Sr2RuGeO6 (I4/m)

Sr2RuGeO6 was modelled from Sr2RuSnO6 (I4/m; itself made from SrRuO3 by substitution) by replacing Sn by Ge.

The geometry is from PBEsol (VASP, 520 eV cutoff) under symmetry constraints. Single-point runs followed with r2SCAN (our DFT code). Values from the machine-learned potential MACE-MPA-0 and PBE (our DFT code) follow a separate relaxation.

Computing times, on virtual CPUs of a shared Intel Xeon (Granite Rapids) server
Method | k-points | One run
PBEsol (VASP) | 8×8×8 | not given
PBE (our DFT code) | 8×8×8 | 2.9 min on 1 CPU
r2SCAN (our DFT code) | 8×8×8 | 3.2 min on 2 CPUs
MACE-MPA-0 | n/a | under 1 s on 1 CPU
One run is the wall time to compute the 10-atom cell from scratch, at fixed geometry with those k-points, plus any analysis of its bands, orbitals and charges, which differs between methods.

The density of states is a broadened average over interpolated bands, and can be 20% or more from the value at the Fermi level itself. PBEsol often misses the gap of magnetic compounds like this one. Bulk Sr2RuGeO6 was computed with parallel spins. At its relaxed geometry under PBEsol, one antiparallel start ends within 15 meV per magnetic atom, so the true order is left open.

The crystal is tetragonal (I4/m). Its primitive cell in extended XYZ format, in Å:
10
Lattice="3.9215 -2.715 2.715 3.9215 2.715 -2.715 -3.9215 2.715 2.715" pbc="T T T"
O 3.922 1.533 -1.106
O 3.922 1.106 1.533
O 0 1.609 1.182
O 0 1.182 3.821
O 1.992 0 0
O 5.851 0 0
Sr 1.961 0 2.715
Sr 1.961 2.715 0
Ru 0 0 0
Ge 3.922 0 0

At 0 K, MACE-MPA-0 finds it unstable against strain.

Property | PBEsol | MACE-MPA-0 | r2SCAN | PBE
Formation energy (eV/atom) | −2.095 | −2.098 | n/a | −1.939
Spin moment per atom (μB) | 0.20 | n/a | 0.20 | 0.20
Volume per atom (Å³) | 11.56 | 12.11 | n/a | 12.02
Density of states at E_F (states/eV per atom) | 0.42 | n/a | 0.30 | 0.41

It has no band gap in PBEsol, and the states at the Fermi level are mainly Ru d and O p.